Relaxed structures: WP

One point defect at a time was put into WP: P vacancy; P-on-W antisite; P interstitial. The perfect cell has 36 atoms. Its lattice was held, and the atoms relaxed.

A neutral P vacancy in WP (P-6m2), 36-atom cell, relaxed in PBEsol (VASP):
{"group": "R3m", "cell": {"a": 9.637, "c": 19.17}, "sites": [["P", "3a", 0, 0, 0.2764], ["P", "3a", 0, 0, 0.446], ["P", "3a", 0, 0, 0.6122], ["P", "3a", 0, 0, 0.7763], ["P", "3a", 0, 0, 0.9448], ["P", "18c", 0.0005, 0.331, 0.9444], ["P", "18c", 0.0066, 0.3391, 0.7778], ["W", "9b", 0.2176, 0.1088, 0.0267], ["W", "9b", 0.2188, 0.1094, 0.1953], ["W", "9b", 0.221, 0.4421, 0.3615], ["W", "9b", 0.2213, 0.4426, 0.195], ["W", "9b", 0.2217, 0.1108, 0.8597], ["W", "9b", 0.2222, 0.4444, 0.0285]]}

A neutral P interstitial in WP (P-6m2), 36-atom cell, relaxed in PBEsol (VASP):
{"group": "R3m", "cell": {"a": 9.637, "c": 19.17}, "sites": [["P", "3a", 0, 0, 0.9756], ["P", "9b", 0.2091, 0.1045, 0.3945], ["P", "9b", 0.212, 0.106, 0.2169], ["P", "9b", 0.2191, 0.4381, 0.7227], ["P", "9b", 0.2211, 0.4423, 0.5583], ["P", "9b", 0.2213, 0.4427, 0.2239], ["P", "9b", 0.2217, 0.4434, 0.3904], ["W", "9b", 0.0699, 0.535, 0.6395], ["W", "9b", 0.1061, 0.553, 0.8041], ["W", "9b", 0.1093, 0.5547, 0.142], ["W", "9b", 0.1097, 0.2195, 0.3064], ["W", "9b", 0.11, 0.2199, 0.8072], ["W", "9b", 0.1109, 0.5555, 0.3068]]}
